Trigonal Li3AuCl4 from first principles

This crystal was modelled from Li3CuCl4 (R3m) by replacing Cu by Au.

We optimised the atoms and lattice with plane-wave PBEsol in VASP, keeping the symmetry. For comparison we relaxed it with the hybrid HSE06 (VASP) and the machine-learned potential PET-MAD-S 1.6+D3(BJ).

Computing times, on virtual CPUs of a shared Intel Xeon server
Method | k-points | One run
PBEsol (VASP) | 7×7×7 | 2.5 min on 1 CPU
r2SCAN (VASP) | 7×7×7 | 3.7 min on 6 CPUs
DD-r2SCANH (VASP) | 4×4×4 | 3.1 min on 16 CPUs
HSE06 (VASP) | 4×4×4 | 7 min on 16 CPUs
PET-MAD-S 1.6+D3(BJ) | n/a | under 1 s on 1 CPU
One run is the wall time to compute the 8-atom cell from scratch, at fixed geometry with those k-points, plus any analysis of its bands, orbitals and charges, which differs between methods. One run of DD-r2SCANH (VASP) leaves out the run for its permittivity. Semilocal runs correct the energies, forces and stresses of HSE06 (VASP) for a coarse k-mesh, and a single run's time leaves them out.

A machine-learned potential finds that this structure, once disturbed, distorts and gains at least 58 meV per atom. The HSE06 k-mesh is coarse, which can put its gap about 0.05 eV off.

Property | PBEsol | HSE06 | PET-MAD-S 1.6+D3(BJ)
Band gap (eV) | 1.60 | 3.02 | n/a
Formation energy (eV/atom) | −1.341 | −1.440 | −1.579
Volume per atom (Å³) | 21.12 | 21.88 | 20.92
Harmonic-mean electron mass (m_e) | 0.596 | n/a | n/a
Long-wavelength refractive index | 1.79 | n/a | n/a
Highest TO phonon at Γ (cm⁻¹) | 417 | n/a | 447

In PBEsol the gap is direct; the valence edge is mainly Au d and Cl p. The hybrid DD-r2SCANH in the program VASP disagrees on the band gap, giving 4.53 eV. r2SCAN in the program VASP disagrees on the harmonic-mean electron mass, giving 0.746 m_e. r2SCAN-L in the program VASP has no result, as its relaxation didn't settle in 14 steps.

At 0 K, PBEsol finds it unstable, with imaginary vibration at the zone centre (down to 65i cm⁻¹).

Trigonal, R3m (No. 160, hexagonal axes), with a = 3.867 Å, c = 39.143 Å
Li 3a (0, 0, 0.0045), 3a (0, 0, 0.7513), 3a (0, 0, 0.4984)
Cl 3a (0, 0, 0.9446), 3a (0, 0, 0.6917), 3a (0, 0, 0.4386), 3a (0, 0, 0.1826)
Au 3a (0, 0, 0.2435)